Crystal record: Na2PdCrF7 (Imma)

This crystal was modelled from Na2NiCrF7 (Imma) by replacing Ni by Pd.

How was it computed?
PBEsol: plane-wave DFT (VASP), gave the structure
HSE06: hybrid DFT (Quantum ESPRESSO), at the PBEsol geometry
PET-OMat-S: machine-learned potential, relaxed for itself

Computing times, on virtual CPUs of a shared Intel Xeon server
Method | k-points | One run
PBEsol (VASP) | 4×4×4 | not given
r2SCAN (Quantum ESPRESSO) | 4×4×4 | 29 min on 16 CPUs
HSE06 (Quantum ESPRESSO) | 2×2×2 | 31 min on 16 CPUs
PET-OMat-S | n/a | under 1 s on 1 CPU
One run is the wall time to compute the 22-atom cell from scratch, at fixed geometry with those k-points, plus any analysis of its bands, orbitals and charges, which differs between methods.

The spins were started parallel, and another order may lie lower. A review of the runs doubts the spin moment per atom, as a missing or small moment may come from starting with too little spin, or none. A review of the runs doubts the spin moment per atom, band gap and formation energy from r2SCAN (Quantum ESPRESSO), as the run may have ended in a false, metastable or unconverged electronic or spin state.

Where are the atoms?
data_Na2PdCrF7
_symmetry_space_group_name_H-M 'Imma'
_symmetry_Int_Tables_number 74
_cell_length_a 7.256
_cell_length_b 10.42
_cell_length_c 7.64
_cell_angle_alpha 90
_cell_angle_beta 90
_cell_angle_gamma 90
loop_
_atom_site_label
_atom_site_fract_x
_atom_site_fract_y
_atom_site_fract_z
F1 0 0.0757 0.729
F2 0 0.25 0.1008
F3 0.3055 0.116 0.0426
Na1 0 0 0
Na2 0.25 0.25 0.75
Cr1 0 0 0.5
Pd1 0.25 0.25 0.25

Na has 8 F at 2.22 to 2.72 Å; Cr has 6 F at 1.89 to 1.92 Å; Pd has 6 F at 2.14 to 2.15 Å.

What does the calculation predict?
Band gap (eV): PBEsol gives 0.73, HSE06 gives 3.62
Formation energy (eV/atom): PBEsol gives −2.264
Spin moment per atom (μB): PBEsol gives 0.09, HSE06 gives 0.09
Volume per atom (Å³): PBEsol gives 13.13, PET-OMat-S gives 14.03

In PBEsol the valence edge is mainly Pd d and F p; the conduction edge is mainly Pd d and Cr d. With 5×5×5 k-points in place of 4×4×4, PBEsol converged to another spin state. Local-orbital PBEsol in the program CP2K has no result, as it didn't converge within the allowed steps.

What is known of its stability?
At 0 K, PET-OMat-S finds a vibration that is very soft or unstable.